Relaxed structures: Mg2CdZnO4

In Mg2CdZnO4, every Cd atom was replaced by Cu, Ge or Hg. Each began in the structure of Mg2CdZnO4, and the atoms and the lattice relaxed within its symmetry.

Mg2GeZnO4 (Amm2), held on the lattice of Mg2CdZnO4, relaxed in PBE (VASP):
{"group": "Amm2", "cell": {"a": 3.358, "b": 7.984, "c": 8.336}, "sites": [["Ge", "2a", 0, 0, 0.6829], ["Mg", "4e", 0.5, 0.1797, 0.0056], ["O", "2b", 0.5, 0, 0.1813], ["O", "2b", 0.5, 0, 0.8381], ["O", "4d", 0, 0.191, 0.4845], ["Zn", "2a", 0, 0, 0.3175]]}
